Relaxed structures: MoB2

In MoB2, every B atom was replaced by C, Al or P. Each began in the structure of MoB2, and the atoms and the lattice relaxed within its symmetry.

MoAl2 (P6/mmm), relaxed in PBEsol (VASP):
{"group": "P6/mmm", "cell": {"a": 4.378, "c": 2.689}, "sites": [["Al", "2d", "1/3", "2/3", 0.5], ["Mo", "1a", 0, 0, 0]]}

MoAl2 (P6/mmm), relaxed in PBE (GPAW):
{"group": "P6/mmm", "cell": {"a": 4.413, "c": 2.711}, "sites": [["Al", "2d", "1/3", "2/3", 0.5], ["Mo", "1a", 0, 0, 0]]}

MoP2 (P6/mmm), unstable to distortion according to a learned potential, relaxed in PBE (GPAW):
{"group": "P6/mmm", "cell": {"a": 4.097, "c": 2.894}, "sites": [["Mo", "1a", 0, 0, 0], ["P", "2d", "1/3", "2/3", 0.5]]}

MoC2 (P6/mmm), held on the lattice of MoB2, relaxed in PBE (GPAW):
{"group": "P6/mmm", "cell": {"a": 3.026, "c": 3.33}, "sites": [["C", "2d", "1/3", "2/3", 0.5], ["Mo", "1a", 0, 0, 0]]}
